Crystal record: WRu3Si4 (R3)

WRu3Si4 was modelled from WRu3Ge4 (R3; itself made from RuGe by substitution) by replacing Ge by Si.

The geometry is from r2SCAN (our DFT code, 500 eV cutoff) under symmetry constraints. Values from the hybrid HSE06 (our DFT code) and PBEsol (our DFT code) follow a separate relaxation.

Computing times, on virtual CPUs of a shared AMD EPYC server
Method | k-points | One run
r2SCAN (our DFT code) | 8×8×8 | 89 s on 1 CPU
r2SCAN (VASP) | 8×8×8 | not given
PBEsol (our DFT code) | 8×8×8 | 63 s on 1 CPU
mBEEF (VASP) | 8×8×8 | not given
r2SCAN+D3(BJ) (our DFT code) | 8×8×8 | 2 min on 2 CPUs
HSE06 (our DFT code) | 7×7×7 | 84 s on 4 CPUs
RPA@r2SCAN (VASP) | n/a | not given
One run is the wall time to compute the 8-atom cell from scratch, at fixed geometry with those k-points, plus any analysis of its bands, orbitals and charges, which differs between methods. The RPA's time for a cell covers about twenty starts of its program, on the primitive cell and several k-meshes, which count as one run.

HSE06 tends to make a metal's bands too wide and its moments too large, so a GGA is often nearer to measurement. The density of states is a broadened average over interpolated bands, and can be 20% or more from the value at the Fermi level itself.

The crystal is trigonal (R3). Its primitive cell in JSON:
{"lattice_angstrom": [[3.3504, 1.9344, 2.7425], [-3.3504, 1.9344, 2.7425], [0.0, -3.8687, 2.7425]], "species": ["Si", "Si", "Si", "Si", "Ru", "Ru", "Ru", "W"], "fractional": [[0.0837, 0.0837, 0.0837], [0.4147, 0.9022, 0.6008], [0.9022, 0.6008, 0.4147], [0.6008, 0.4147, 0.9022], [0.1217, 0.6113, 0.8837], [0.6113, 0.8837, 0.1217], [0.8837, 0.1217, 0.6113], [0.382, 0.382, 0.382]]}

Property | r2SCAN | HSE06 | PBEsol
Formation energy (eV/atom) | −0.483 | −0.610 | −0.554
Volume per atom (Å³) | 13.33 | 13.20 | 13.21
Bulk modulus (GPa) | n/a | 239 | 236
Density of states at E_F (states/eV per atom) | 0.53 | 0.32 | 0.57
Shear modulus (GPa) | n/a | 112 | 107
Debye temperature from elasticity (K) | n/a | 485 | 474

It has no band gap in r2SCAN, and the states at the Fermi level are mainly Ru d and W d. It has none in HSE06 either. The machine-learned potential SevenNet-l3i5 disagrees on the shear modulus, giving 62 GPa.

At 0 K, r2SCAN finds no imaginary vibration at the zone centre. The RPA's numerical error is about 5 meV per atom in a crystal with a clear gap and 15 in one without, or at times three times that, so it doesn't resolve smaller differences. In RPA@r2SCAN (VASP), at the r2SCAN geometry, this crystal's formation energy from the elements is −0.435 eV/atom.